Monoclinic YScTe4 from first principles

This crystal was modelled from ScTe2 (Immm) by replacing 50% of the Sc by Y in an ordered pattern.

The geometry is from r2SCAN (VASP, 450 eV cutoff) under symmetry constraints. Single-point runs followed with optPBE-vdW (VASP). Values from PBEsol (VASP) and the machine-learned potential PET-MAD-S 1.6 follow a separate relaxation.

Computing times, on virtual CPUs of a shared Intel Xeon server
Method | k-points | One run
r2SCAN (VASP) | 6×5×6 | not given
r2SCAN (GPAW) | 6×5×6 | 8.8 min on 8 CPUs
PBEsol (VASP) | 6×5×6 | not given
optPBE-vdW (VASP) | 6×5×6 | not given
PET-MAD-S 1.6 | n/a | under 1 s on 1 CPU
One run is the wall time to compute the 12-atom cell from scratch, at fixed geometry with those k-points, plus any analysis of its bands, orbitals and charges, which differs between methods.

optPBE-vdW is a nonlocal van der Waals functional whose exchange was fitted to molecular dimers. The density of states is a broadened average over interpolated bands, and can be 20% or more from the value at the Fermi level itself.

The crystal is monoclinic (C2/c). Its primitive cell in extended XYZ format, in Å:
12
Lattice="5.8239 3.9849 0 -6.1043 4.3992 0 -2.9119 -1.9925 7.1447" pbc="T T T"
Y -3.052 2.2 1.96
Y 0 0 5.185
Sc 2.912 1.992 2.055
Sc -0.14 4.192 5.09
Te -4.59 4.459 0.13
Te -1.538 2.26 7.015
Te -4.566 2.139 7.015
Te 4.31 3.925 0.13
Te -3.076 4.359 4.109
Te -3.028 0.04 4.109
Te -0.257 6.225 3.036
Te -0.024 2.159 3.036

At 0 K, PET-MAD-S 1.6 finds no imaginary vibration at the zone centre. Its r2SCAN energy of mixing from ScTe2 and YTe2 in the Immm structure is +10 meV/atom.

Property | r2SCAN | PBEsol | PET-MAD-S 1.6 | optPBE-vdW
Formation energy (eV/atom) | −1.253 | −1.111 | −1.286 | n/a
Volume per atom (Å³) | 29.74 | 27.59 | 31.94 | n/a
Bulk modulus (GPa) | n/a | n/a | 36 | n/a
Density of states within 0.4 eV of E_F (states/eV per atom) | 0.29 | 0.38 | n/a | 0.33

It has no band gap in r2SCAN, and the states at the Fermi level are mainly Te p.